Relaxed structures: ScCu2Si

In ScCu2Si, one Si atom in 8 was replaced by As, Sn or Sb. All runs used one cell of 32 atoms, in which the atoms and the lattice relaxed.

As substituting for Si in ScCu2Si (Cmcm), 1 in 8, relaxed in r2SCAN:
{"group": "Fmm2", "cell": {"a": 7.711, "b": 12.779, "c": 18.93}, "sites": [["As", "4a", 0, 0, 0.2317], ["Cu", "8c", 0, 0.0968, 0.4421], ["Cu", "8c", 0, 0.0973, 0.942], ["Cu", "8c", 0, 0.1502, 0.8072], ["Cu", "8c", 0, 0.1583, 0.3131], ["Cu", "16e", 0.2421, 0.0991, 0.6899], ["Cu", "16e", 0.2493, 0.1527, 0.0578], ["Sc", "4a", 0, 0, 0.0886], ["Sc", "4a", 0, 0, 0.5871], ["Sc", "8b", 0.25, 0.25, 0.4122], ["Sc", "8c", 0, 0.2495, 0.6618], ["Sc", "8d", 0.2473, 0, 0.3381], ["Si", "4a", 0, 0, 0.732], ["Si", "8b", 0.25, 0.25, 0.2685], ["Si", "8c", 0, 0.2498, 0.5181], ["Si", "8d", 0.2489, 0, 0.9817]]}

As substituting for Si in ScCu2Si (Cmcm), 1 in 8, relaxed in PBEsol:
{"group": "Fmm2", "cell": {"a": 7.683, "b": 12.673, "c": 18.796}, "sites": [["As", "4a", 0, 0, 0.2314], ["Cu", "8c", 0, 0.0971, 0.4417], ["Cu", "8c", 0, 0.0976, 0.9412], ["Cu", "8c", 0, 0.1501, 0.8081], ["Cu", "8c", 0, 0.1574, 0.3131], ["Cu", "16e", 0.2428, 0.0992, 0.6896], ["Cu", "16e", 0.2495, 0.1525, 0.0584], ["Sc", "4a", 0, 0, 0.0883], ["Sc", "4a", 0, 0, 0.5869], ["Sc", "8b", 0.25, 0.25, 0.4124], ["Sc", "8c", 0, 0.2497, 0.6621], ["Sc", "8d", 0.2474, 0, 0.3377], ["Si", "4a", 0, 0, 0.7318], ["Si", "8b", 0.25, 0.25, 0.2687], ["Si", "8c", 0, 0.25, 0.5183], ["Si", "8d", 0.249, 0, 0.9815]]}

Sn substituting for Si in ScCu2Si (Cmcm), 1 in 8, relaxed in r2SCAN:
{"group": "Fmm2", "cell": {"a": 7.794, "b": 12.723, "c": 19.122}, "sites": [["Cu", "8c", 0, 0.097, 0.9408], ["Cu", "8c", 0, 0.098, 0.4441], ["Cu", "8c", 0, 0.1515, 0.8074], ["Cu", "8c", 0, 0.1587, 0.317], ["Cu", "16e", 0.2309, 0.101, 0.6878], ["Cu", "16e", 0.2473, 0.1529, 0.5571], ["Sc", "4a", 0, 0, 0.0819], ["Sc", "4a", 0, 0, 0.5876], ["Sc", "8b", 0.25, 0.25, 0.4131], ["Sc", "8c", 0, 0.2427, 0.1623], ["Sc", "8d", 0.2436, 0, 0.8401], ["Si", "4a", 0, 0, 0.7325], ["Si", "8b", 0.25, 0.25, 0.2692], ["Si", "8c", 0, 0.2473, 0.0189], ["Si", "8d", 0.2481, 0, 0.4813], ["Sn", "4a", 0, 0, 0.2298]]}

Sn substituting for Si in ScCu2Si (Cmcm), 1 in 8, relaxed in PBEsol:
{"group": "Fmm2", "cell": {"a": 7.763, "b": 12.622, "c": 18.992}, "sites": [["Cu", "8c", 0, 0.0973, 0.94], ["Cu", "8c", 0, 0.0982, 0.4437], ["Cu", "8c", 0, 0.1513, 0.808], ["Cu", "8c", 0, 0.1582, 0.3173], ["Cu", "16e", 0.2311, 0.1012, 0.6873], ["Cu", "16e", 0.2472, 0.1526, 0.5577], ["Sc", "4a", 0, 0, 0.0817], ["Sc", "4a", 0, 0, 0.5874], ["Sc", "8b", 0.25, 0.25, 0.4133], ["Sc", "8c", 0, 0.2425, 0.1625], ["Sc", "8d", 0.2443, 0, 0.8398], ["Si", "4a", 0, 0, 0.7325], ["Si", "8b", 0.25, 0.25, 0.2693], ["Si", "8c", 0, 0.2471, 0.0191], ["Si", "8d", 0.2484, 0, 0.4811], ["Sn", "4a", 0, 0, 0.2296]]}

Sb substituting for Si in ScCu2Si (Cmcm), 1 in 8, relaxed in r2SCAN:
{"group": "Fmm2", "cell": {"a": 7.779, "b": 12.769, "c": 19.103}, "sites": [["Cu", "8c", 0, 0.0971, 0.941], ["Cu", "8c", 0, 0.0975, 0.4438], ["Cu", "8c", 0, 0.1506, 0.8067], ["Cu", "8c", 0, 0.1602, 0.3176], ["Cu", "16e", 0.2306, 0.1014, 0.6879], ["Cu", "16e", 0.2481, 0.1529, 0.5572], ["Sb", "4a", 0, 0, 0.2301], ["Sc", "4a", 0, 0, 0.0826], ["Sc", "4a", 0, 0, 0.5871], ["Sc", "8b", 0.25, 0.25, 0.413], ["Sc", "8c", 0, 0.2444, 0.162], ["Sc", "8d", 0.2449, 0, 0.8402], ["Si", "4a", 0, 0, 0.7324], ["Si", "8b", 0.25, 0.25, 0.2692], ["Si", "8c", 0, 0.2478, 0.0187], ["Si", "8d", 0.2489, 0, 0.4816]]}

Sb substituting for Si in ScCu2Si (Cmcm), 1 in 8, relaxed in PBEsol:
{"group": "Fmm2", "cell": {"a": 7.751, "b": 12.66, "c": 18.969}, "sites": [["Cu", "8c", 0, 0.0974, 0.9401], ["Cu", "8c", 0, 0.0978, 0.4435], ["Cu", "8c", 0, 0.1504, 0.8075], ["Cu", "8c", 0, 0.1595, 0.3178], ["Cu", "16e", 0.231, 0.1015, 0.6875], ["Cu", "16e", 0.2479, 0.1527, 0.5578], ["Sb", "4a", 0, 0, 0.2299], ["Sc", "4a", 0, 0, 0.0824], ["Sc", "4a", 0, 0, 0.5869], ["Sc", "8b", 0.25, 0.25, 0.4133], ["Sc", "8c", 0, 0.2441, 0.1623], ["Sc", "8d", 0.2455, 0, 0.8398], ["Si", "4a", 0, 0, 0.7323], ["Si", "8b", 0.25, 0.25, 0.2693], ["Si", "8c", 0, 0.2477, 0.0189], ["Si", "8d", 0.2491, 0, 0.4813]]}
